Relaxed structures: NaBiTi2O6

In NaBiTi2O6, a fraction x of the Ti atoms was replaced by Zr. Every composition used one cell of 10 atoms with 2 of these sites, and the atoms and the lattice relaxed.

NaBiTi2O6 (C2/m), relaxed in PBE (GPAW):
{"group": "C2/m", "cell": {"a": 10.909, "b": 5.462, "c": 5.687, "beta": 111.8}, "sites": [["Bi", "2a", 0, 0, 0], ["Na", "2d", 0, 0.5, 0.5], ["O", "4i", 0.1645, 0, 0.8325], ["O", "8j", 0.1309, 0.2503, 0.3455], ["Ti", "4i", 0.2284, 0, 0.594]]}

NaBiZr2O6 (C2/m), relaxed in PBE (GPAW):
{"group": "C2/m", "cell": {"a": 11.285, "b": 5.782, "c": 5.711, "beta": 113.01}, "sites": [["Bi", "2a", 0, 0, 0], ["Na", "2d", 0, 0.5, 0.5], ["O", "4i", 0.1735, 0, 0.8819], ["O", "8j", 0.1249, 0.2493, 0.351], ["Zr", "4i", 0.2326, 0, 0.6159]]}
